Relaxed structures: AgAlSiO4

In AgAlSiO4, one Al atom in 5 was replaced by Ge or Sn. All runs used one cell of 35 atoms, in which the atoms and the lattice relaxed.

AgAlSiO4 (I-4), relaxed in r2SCAN (VASP):
{"group": "I-4", "cell": {"a": 4.991, "c": 7.619}, "sites": [["Ag", "2a", 0, 0, 0], ["Al", "2b", 0, 0, 0.5], ["O", "8g", 0.1245, 0.7369, 0.3717], ["Si", "2c", 0, 0.5, 0.25]]}

AgAlSiO4 (I-4), relaxed in vdW-DF3-opt2 (Quantum ESPRESSO):
{"group": "I-4", "cell": {"a": 4.993, "c": 7.664}, "sites": [["Ag", "2a", 0, 0, 0], ["Al", "2b", 0, 0, 0.5], ["O", "8g", 0.1306, 0.737, 0.3713], ["Si", "2c", 0, 0.5, 0.25]]}

Ge substituting for Al in AgAlSiO4 (I-4), 1 in 5, relaxed in r2SCAN (VASP):
{"group": "I-4", "cell": {"a": 11.267, "c": 7.622}, "sites": [["Ag", "2a", 0, 0, 0], ["Ag", "8g", 0.1023, 0.3063, 0.5021], ["Al", "8g", 0.101, 0.2995, 0.001], ["Ge", "2b", 0, 0, 0.5], ["O", "8g", 0.0011, 0.381, 0.1287], ["O", "8g", 0.0216, 0.2, 0.8674], ["O", "8g", 0.0776, 0.1036, 0.3695], ["O", "8g", 0.0988, 0.6846, 0.6217], ["O", "8g", 0.1998, 0.2167, 0.1295], ["Si", "2c", 0, 0.5, 0.25], ["Si", "8g", 0.0984, 0.7988, 0.7503]]}

Ge substituting for Al in AgAlSiO4 (I-4), 1 in 5, relaxed in PBEsol (VASP):
{"group": "I-4", "cell": {"a": 11.176, "c": 7.655}, "sites": [["Ag", "2a", 0, 0, 0], ["Ag", "8g", 0.1023, 0.3062, 0.5032], ["Al", "8g", 0.1009, 0.2995, 0.0009], ["Ge", "2b", 0, 0, 0.5], ["O", "8g", 0.0026, 0.6207, 0.1287], ["O", "8g", 0.0231, 0.196, 0.8683], ["O", "8g", 0.076, 0.1076, 0.3697], ["O", "8g", 0.0951, 0.6826, 0.6223], ["O", "8g", 0.2036, 0.2188, 0.1297], ["Si", "2c", 0, 0.5, 0.25], ["Si", "8g", 0.0984, 0.7989, 0.7505]]}

Ge substituting for Al in AgAlSiO4 (I-4), 1 in 5, relaxed in vdW-DF3-opt2 (Quantum ESPRESSO):
{"group": "I-4", "cell": {"a": 11.259, "c": 7.662}, "sites": [["Ag", "2a", 0, 0, 0], ["Ag", "8g", 0.1021, 0.3057, 0.5023], ["Al", "8g", 0.101, 0.2995, 0.0007], ["Ge", "2b", 0, 0, 0.5], ["O", "8g", 0.0016, 0.6204, 0.1292], ["O", "8g", 0.0228, 0.1968, 0.8674], ["O", "8g", 0.0758, 0.1076, 0.3683], ["O", "8g", 0.096, 0.683, 0.6229], ["O", "8g", 0.2031, 0.2184, 0.1294], ["Si", "2c", 0, 0.5, 0.25], ["Si", "8g", 0.0986, 0.7989, 0.7507]]}

Sn substituting for Al in AgAlSiO4 (I-4), 1 in 5, spin-polarized, relaxed in r2SCAN (VASP):
{"group": "I-4", "cell": {"a": 11.272, "c": 7.727}, "sites": [["Ag", "2a", 0, 0, 0], ["Ag", "8g", 0.0886, 0.3071, 0.498], ["Al", "8g", 0.1027, 0.3002, 0.994], ["O", "8g", 0.0085, 0.3825, 0.1282], ["O", "8g", 0.0159, 0.1985, 0.8771], ["O", "8g", 0.0844, 0.1232, 0.3479], ["O", "8g", 0.1008, 0.6774, 0.6433], ["O", "8g", 0.2127, 0.2211, 0.1059], ["Si", "2c", 0, 0.5, 0.25], ["Si", "8g", 0.1067, 0.794, 0.7669], ["Sn", "2b", 0, 0, 0.5]]}

Sn substituting for Al in AgAlSiO4 (I-4), 1 in 5, spin-polarized, relaxed in PBEsol (VASP):
{"group": "I-4", "cell": {"a": 11.185, "c": 7.76}, "sites": [["Ag", "2a", 0, 0, 0], ["Ag", "8g", 0.0902, 0.3078, 0.4985], ["Al", "8g", 0.1026, 0.3001, 0.9953], ["O", "8g", 0.0036, 0.3805, 0.1282], ["O", "8g", 0.0182, 0.1955, 0.8758], ["O", "8g", 0.0816, 0.1253, 0.3489], ["O", "8g", 0.0972, 0.6772, 0.6396], ["O", "8g", 0.2148, 0.2222, 0.1088], ["Si", "2c", 0, 0.5, 0.25], ["Si", "8g", 0.1058, 0.7945, 0.7649], ["Sn", "2b", 0, 0, 0.5]]}
